Relaxed structures: YAlSe3

The crystal structure of YAlSe3 was changed from Imma to P63/mmc or R-3c. The composition was held, and the atoms and the lattice relaxed within each structure's symmetry.

YAlSe3 (P63/mmc), unstable to distortion according to a learned potential, relaxed in PBEsol (VASP):
{"group": "P6_3/mmc", "cell": {"a": 4.265, "c": 15.952}, "sites": [["Al", "2c", "1/3", "2/3", 0.25], ["Se", "2b", 0, 0, 0.25], ["Se", "4f", "1/3", "2/3", 0.0905], ["Y", "2a", 0, 0, 0]]}
